Relaxed structures: W3GeSi5

Films of W3GeSi5 with (110) faces were cut to different thicknesses. Each has the bulk's composition, and bare surfaces. The in-plane lattice was held at the bulk's, and all atoms relaxed.

The (110) surface of W3GeSi5 (I4mm), 4.6 Å film, relaxed in r2SCAN:
18
Lattice="12.0231 -0.011 0 -0.864 4.4865 0 0 0 15.2766" pbc="T T F"
Ge 6.469 1.246 6.136
Si 9.078 1.748 6.368
Si 2.149 2.74 6.428
Si 1.248 0.24 6.466
Si 4.614 3.215 6.488
Si 9.928 4.238 6.495
W 3.807 0.733 6.625
W -0.417 2.246 6.612
W 7.328 3.738 6.795
W 7.76 1.494 8.481
W 0.015 0.003 8.665
W 3.375 2.976 8.651
Si 2.581 0.497 8.848
Si 5.046 0.972 8.788
Si 10.36 1.995 8.781
Si 0.816 2.484 8.811
Si 8.646 3.991 8.908
Ge 6.037 3.489 9.141

The (110) surface of W3GeSi5 (I4mm), 4.6 Å film, relaxed in PBEsol:
18
Lattice="12.038 -0.0002 0 -0.8611 4.4712 0 0 0 15.2766" pbc="T T F"
Ge 6.437 1.24 6.135
Si 9.108 1.754 6.363
Si 2.155 2.734 6.431
Si 1.251 0.241 6.462
Si 4.65 3.214 6.505
Si 9.938 4.232 6.496
W 3.814 0.735 6.628
W -0.414 2.239 6.615
W 7.338 3.732 6.82
W 7.769 1.496 8.457
W 3.384 2.97 8.649
W 0.017 0.003 8.662
Si 2.585 0.498 8.845
Si 5.08 0.978 8.772
Si 10.369 1.997 8.78
Si 0.821 2.477 8.815
Si 8.677 3.99 8.913
Ge 6.007 3.475 9.141

The (110) surface of W3GeSi5 (I4mm), 6.8 Å film, relaxed in r2SCAN:
27
Lattice="12.0231 -0.011 0 -0.864 4.4865 0 0 0 17.5533" pbc="T T F"
Ge 6.558 1.263 6.265
Si 4.545 3.202 6.405
Si 1.251 0.241 6.476
Si 9.048 1.743 6.497
Si 2.134 2.737 6.457
Si 9.938 4.24 6.458
W 3.821 0.736 6.648
W -0.422 2.245 6.632
W 7.363 3.744 6.636
W 0.001 0 8.777
Si 2.552 0.492 8.777
Si 5.098 0.982 8.777
W 7.753 1.493 8.777
Si 10.341 1.992 8.777
Si 0.834 2.487 8.777
W 3.381 2.977 8.777
Ge 5.996 3.481 8.777
Si 8.617 3.986 8.777
W 3.821 0.736 10.905
W -0.422 2.245 10.922
W 7.363 3.744 10.917
Si 1.251 0.241 11.077
Si 9.048 1.743 11.056
Si 2.134 2.737 11.096
Si 4.545 3.202 11.148
Si 9.938 4.24 11.095
Ge 6.558 1.263 11.288

The (110) surface of W3GeSi5 (I4mm), 6.8 Å film, relaxed in PBEsol:
27
Lattice="12.038 -0.0002 0 -0.8611 4.4712 0 0 0 17.5533" pbc="T T F"
Ge 6.537 1.259 6.287
Si 4.586 3.202 6.425
Si 1.26 0.243 6.483
Si 9.058 1.744 6.5
Si 2.145 2.732 6.459
Si 9.942 4.233 6.464
W -0.421 2.237 6.641
W 7.371 3.738 6.642
W 3.83 0.738 6.657
W 0 0 8.777
Si 2.556 0.492 8.777
Si 5.116 0.985 8.777
W 7.763 1.495 8.777
Si 10.348 1.993 8.777
Si 0.843 2.481 8.777
W 3.389 2.971 8.777
Ge 6.002 3.474 8.777
Si 8.63 3.98 8.777
W 3.83 0.738 10.897
W -0.421 2.237 10.912
W 7.371 3.738 10.911
Si 1.26 0.243 11.07
Si 9.058 1.744 11.053
Si 2.145 2.732 11.094
Si 4.586 3.202 11.129
Si 9.942 4.233 11.089
Ge 6.537 1.259 11.267

The (110) surface of W3GeSi5 (I4mm), 9.1 Å film, relaxed in r2SCAN:
36
Lattice="12.0231 -0.011 0 -0.864 4.4865 0 0 0 19.8299" pbc="T T F"
Ge 6.558 1.263 6.235
Si 4.534 3.2 6.402
Si 1.241 0.239 6.484
Si 9.052 1.743 6.468
Si 2.132 2.737 6.463
Si 9.946 4.242 6.489
W 3.807 0.733 6.628
W -0.417 2.246 6.645
W 7.376 3.747 6.597
Si 5.101 0.982 8.73
Ge 6.007 3.483 8.728
W 0.006 0.001 8.809
Si 2.558 0.493 8.769
W 7.766 1.496 8.763
Si 10.322 1.988 8.771
Si 0.849 2.49 8.775
W 3.395 2.98 8.803
Si 8.607 3.984 8.77
W 3.827 0.737 11.027
W -0.426 2.244 11.021
Si 1.281 0.247 11.055
Ge 6.439 1.24 11.102
Si 9.039 1.741 11.06
Si 2.126 2.736 11.061
Si 4.669 3.226 11.099
W 7.334 3.739 11.067
Si 9.89 4.231 11.059
W 0.015 0.003 13.185
W 7.808 1.504 13.233
W 3.375 2.976 13.202
Si 10.378 1.999 13.341
Si 0.809 2.482 13.346
Si 2.564 0.494 13.367
Si 4.966 0.956 13.428
Si 8.62 3.987 13.362
Ge 6.125 3.506 13.595

The (110) surface of W3GeSi5 (I4mm), 9.1 Å film, relaxed in PBEsol:
36
Lattice="12.038 -0.0002 0 -0.8611 4.4712 0 0 0 19.8299" pbc="T T F"
Ge 6.542 1.26 6.253
Si 4.57 3.199 6.419
Si 1.25 0.241 6.491
Si 9.06 1.745 6.471
Si 2.142 2.731 6.469
Si 9.952 4.235 6.495
W 3.816 0.735 6.637
W 7.383 3.74 6.61
W -0.417 2.238 6.652
Si 5.116 0.985 8.733
Ge 6.014 3.477 8.737
W 0.006 0.001 8.812
Si 2.56 0.493 8.773
W 7.777 1.498 8.769
Si 10.333 1.99 8.772
Si 0.855 2.483 8.776
W 3.403 2.974 8.809
Si 8.622 3.979 8.776
W 3.833 0.738 11.02
W -0.425 2.237 11.018
Si 1.286 0.248 11.054
Ge 6.444 1.241 11.093
Si 9.053 1.743 11.054
Si 2.13 2.729 11.057
Si 4.685 3.221 11.097
W 7.346 3.733 11.061
Si 9.903 4.226 11.058
W 0.014 0.003 13.178
W 7.814 1.505 13.22
W 3.385 2.971 13.193
Si 10.382 1.999 13.335
Si 0.819 2.476 13.339
Si 2.573 0.495 13.361
Si 5 0.963 13.411
Si 8.63 3.98 13.359
Ge 6.112 3.496 13.576
